Relaxed structures: Ga7As4Sb3

One point defect at a time was put into Ga7As4Sb3: Ga vacancy (site 3 of 7); Sb vacancy (site 3 of 3). The perfect cell has 28 atoms. Its lattice was held, and the atoms relaxed.

Ga7As4Sb3 (Cm), relaxed in r2SCAN:
{"group": "Cm", "cell": {"a": 29.651, "b": 4.155, "c": 5.853, "beta": 101.38}, "sites": [["As", "2a", 0.0745, 0, 0.3272], ["As", "2a", 0.2171, 0, 0.4659], ["As", "2a", 0.2858, 0.5, 0.0331], ["As", "2a", 0.3513, 0, 0.6009], ["Ga", "2a", 0.0046, 0, 0.0217], ["Ga", "2a", 0.0723, 0.5, 0.5569], ["Ga", "2a", 0.1455, 0, 0.1655], ["Ga", "2a", 0.2192, 0.5, 0.7065], ["Ga", "2a", 0.2843, 0, 0.2714], ["Ga", "2a", 0.3525, 0.5, 0.839], ["Ga", "2a", 0.4217, 0, 0.4397], ["Sb", "2a", 0.1454, 0.5, 0.8954], ["Sb", "2a", 0.4264, 0.5, 0.1764], ["Sb", "2a", 0.4995, 0, 0.7503]]}

Ga7As4Sb3 (Cm), relaxed in PBEsol:
{"group": "Cm", "cell": {"a": 29.584, "b": 4.146, "c": 5.838, "beta": 101.37}, "sites": [["As", "2a", 0.0747, 0, 0.3277], ["As", "2a", 0.2171, 0, 0.4661], ["As", "2a", 0.2858, 0.5, 0.0334], ["As", "2a", 0.3511, 0, 0.6009], ["Ga", "2a", 0.0048, 0, 0.0231], ["Ga", "2a", 0.0723, 0.5, 0.5573], ["Ga", "2a", 0.1456, 0, 0.1657], ["Ga", "2a", 0.2193, 0.5, 0.7058], ["Ga", "2a", 0.2842, 0, 0.2703], ["Ga", "2a", 0.3525, 0.5, 0.8386], ["Ga", "2a", 0.4214, 0, 0.4405], ["Sb", "2a", 0.1455, 0.5, 0.8953], ["Sb", "2a", 0.4265, 0.5, 0.1757], ["Sb", "2a", 0.4994, 0, 0.7494]]}

A neutral Ga vacancy (site 3 of 7) in Ga7As4Sb3 (Cm), 28-atom cell, relaxed in r2SCAN:
27
Lattice="-1.1588 -4.1548 5.7369 1.1588 -4.1548 -5.7369 14.8256 2.0774 0.0104" pbc="T T T"
Ga 1.252 -4.156 -5.6
Ga 5.338 -4.151 -4.72
Sb 13.594 -2.077 -4.686
Ga 9.397 -4.144 -4.044
As 3.01 -4.156 -3.862
As 7.131 -4.153 -2.995
Ga 2.706 -2.062 -2.529
As 10.951 -4.058 -2.097
As 10.948 -0.082 -2.106
Ga 7.074 -2.068 -1.576
Sb 15.023 -4.23 -1.541
Sb 15.054 0.061 -1.523
Sb 4.443 -6.244 -0.602
Sb 4.549 -2.071 -0.573
Ga 14.653 -2.088 -0.032
As 8.517 -6.233 0.273
As 8.747 -2.074 0.348
Sb 11.782 -2.074 0.532
Ga 4.094 -4.161 0.982
Ga 8.222 -4.161 1.683
As 1.689 -4.16 1.761
Ga 11.89 -4.045 2.416
Ga 11.87 -0.108 2.413
As 5.928 -4.151 2.714
Ga 1.485 -2.098 3.182
Ga 5.748 -2.08 4.14
Ga 9.544 -2.072 4.771

A neutral Ga vacancy (site 3 of 7) in Ga7As4Sb3 (Cm), 28-atom cell, relaxed in PBEsol:
27
Lattice="-1.1557 -4.1459 5.7221 1.1557 -4.1459 -5.7221 14.7921 2.073 0.0115" pbc="T T T"
Ga 1.252 -4.148 -5.584
Ga 5.332 -4.143 -4.703
Sb 13.569 -2.071 -4.661
Ga 9.388 -4.134 -4.025
As 3.007 -4.147 -3.848
As 7.123 -4.147 -2.982
Ga 2.701 -2.056 -2.517
As 10.929 -4.021 -2.062
As 10.927 -0.108 -2.073
Ga 7.071 -2.062 -1.571
Sb 14.974 -4.227 -1.545
Sb 15.007 0.064 -1.528
Sb 4.434 -6.232 -0.6
Sb 4.549 -2.066 -0.572
Ga 14.601 -2.085 -0.035
As 8.514 -6.22 0.283
As 8.749 -2.07 0.351
Sb 11.698 -2.067 0.468
Ga 4.079 -4.152 0.983
As 1.672 -4.152 1.75
Ga 8.215 -4.155 1.687
Ga 11.854 -4.01 2.394
Ga 11.831 -0.13 2.391
As 5.918 -4.139 2.707
Ga 1.477 -2.095 3.175
Ga 5.743 -2.077 4.138
Ga 9.538 -2.067 4.758

A neutral Sb vacancy (site 3 of 3) in Ga7As4Sb3 (Cm), 28-atom cell, relaxed in r2SCAN:
27
Lattice="-1.1588 -4.1548 5.7369 1.1588 -4.1548 -5.7369 14.8256 2.0774 0.0104" pbc="T T T"
Ga 5.284 -4.157 -4.729
As 2.961 -4.149 -3.805
Ga 13.192 -3.668 -3.562
As 7.062 -4.148 -3.001
Ga 2.588 -2.05 -2.469
As 10.991 -4.093 -2.277
Ga 6.828 -2.073 -1.609
Sb 14.975 -4.068 -1.476
Sb 14.95 -0.077 -1.482
Ga 10.678 -2.075 -0.816
Sb 4.405 -2.083 -0.552
Sb 4.427 -6.224 -0.542
Ga 0.043 -4.147 0.198
As 8.439 -2.079 0.25
As 8.481 -6.234 0.27
Ga 4.104 -4.149 1.021
Sb 12.404 -2.076 1.186
Ga 8.136 -4.132 1.645
Ga 8.138 -0.025 1.642
As 1.803 -4.153 1.923
Ga 12.035 -4.673 2.149
As 5.898 -4.16 2.731
Ga 1.453 -2.097 3.264
As 9.84 -4.22 3.453
Ga 5.689 -2.08 4.113
Ga 9.31 -2.083 4.562
Ga -0.736 -4.155 5.646

A neutral Sb vacancy (site 3 of 3) in Ga7As4Sb3 (Cm), 28-atom cell, relaxed in PBEsol:
27
Lattice="-1.1557 -4.1459 5.7221 1.1557 -4.1459 -5.7221 14.7921 2.073 0.0115" pbc="T T T"
Ga 5.26 -4.149 -4.716
As 2.932 -4.14 -3.806
Ga 13.156 -3.626 -3.594
As 7.045 -4.138 -2.989
Ga 2.561 -2.045 -2.463
As 10.991 -4.077 -2.263
Ga 6.814 -2.068 -1.598
Sb 14.915 -4.052 -1.494
Sb 14.878 -0.09 -1.508
Ga 10.672 -2.067 -0.8
Sb 4.386 -2.08 -0.554
Sb 4.419 -6.211 -0.543
Ga 0.029 -4.138 0.199
As 8.481 -6.218 0.284
As 8.43 -2.072 0.258
Ga 4.098 -4.141 1.021
Sb 12.375 -2.07 1.228
Ga 8.13 -4.118 1.657
Ga 8.128 -0.026 1.65
As 1.796 -4.143 1.914
Ga 11.999 -4.711 2.085
As 5.891 -4.15 2.732
Ga 1.439 -2.092 3.254
As 9.85 -4.213 3.449
Ga 5.693 -2.074 4.111
Ga 9.351 -2.076 4.597
Ga -0.78 -4.152 5.614
